Mg3CdSn2O8 (Pm)

Mg3CdSn2O8 was built from Cd2SnO4 (Pbam) by replacing 75% of the Cd by Mg in an ordered pattern.

Our DFT code relaxed the cell in HSE06, with our DFT code's soft PAW datasets, plane waves to 420 eV, Gaussian smearing of 0.02 eV. A copy was also relaxed with r2SCAN (our DFT code) and the machine-learned potential SevenNet-l3i5.

Computing times, on virtual CPUs of a shared AMD EPYC server
Method | k-points | One run
HSE06 (our DFT code) | 4×3×8 | 2.2 min on 2 CPUs
HSE06 (VASP) | 3×2×5 | not given
r2SCAN (our DFT code) | 4×3×8 | 80 s on 1 CPU
r2SCAN+D3(BJ)-ATM (our DFT code) | 4×3×8 | 47 s on 1 CPU
TASK (VASP) | 4×3×8 | not given
DD-r2SCANH (VASP) | 3×2×4 | not given
HSE06+BSE (VASP) | 6×3×10 | not given
SevenNet-l3i5 | n/a | under 1 s on 1 CPU
One run is the wall time to compute the 14-atom cell from scratch, at fixed geometry with those k-points, plus any analysis of its bands, orbitals and charges, which differs between methods. One run of DD-r2SCANH (VASP) leaves out the run for its permittivity. Semilocal runs correct the energies, forces and stresses of HSE06 (VASP) for a coarse k-mesh, and a single run's time leaves them out. The time of a method with +BSE in its name includes its semilocal bands and screening, but not the run whose gap it borrows.

Monoclinic, Pm (No. 6), with a = 5.264 Å, b = 3.102 Å, c = 9.905 Å, β = 90.4°
O 1a (0.780, 0, 0.086), 1a (0.203, 0, 0.929), 1a (0.296, 0, 0.408), 1a (0.714, 0, 0.577), 1b (0.824, 1/2, 0.820), 1b (0.208, 1/2, 0.181), 1b (0.269, 1/2, 0.663), 1b (0.714, 1/2, 0.322)
Mg 1a (0.976, 0, 0.292), 1a (0.021, 0, 0.703), 1a (0.474, 0, 0.213)
Cd 1a (0.524, 0, 0.802)
Sn 1b (0.997, 1/2, 0.007), 1b (0.500, 1/2, 0.496)

Mg has 6 O at 2.03 to 2.43 Å; Cd has 6 O at 2.11 to 2.46 Å; Sn has 6 O at 2.04 to 2.08 Å.

Property | HSE06 | r2SCAN | SevenNet-l3i5
Band gap (eV) | 3.96 | 2.94 | n/a
Volume per atom (Å³) | 11.55 | 11.58 | 12.06
Bulk modulus (GPa) | n/a | n/a | 117
Harmonic-mean electron mass (m_e) | n/a | 0.298 | n/a

In HSE06 the gap is direct; the valence edge is mainly O p; the conduction edge is mainly O s and Sn s. The hybrid DD-r2SCANH in the program VASP disagrees on the band gap, giving 5.32 eV. Excitons were added by the Bethe-Salpeter equation (HSE06+BSE, in VASP), on r2SCAN bands moved rigidly to the gap of HSE06. The equation's k-mesh and limited bands can put its refractive index 5% off, or 10% near the absorption edge. HSE06's gap is often 1 to 3 eV too narrow in a wide-gap crystal, and about 1 eV in a thin film, which puts the excitons too low by as much, and an index up to 15% too high. In HSE06+BSE, the mean refractive index at 589 nm is 1.95.

At 0 K, PBEsol in our DFT code finds no imaginary vibration at the zone centre. Its HSE06 energy of mixing from Cd2SnO4 and Mg2SnO4 in the Pbam structure is +23 meV/atom.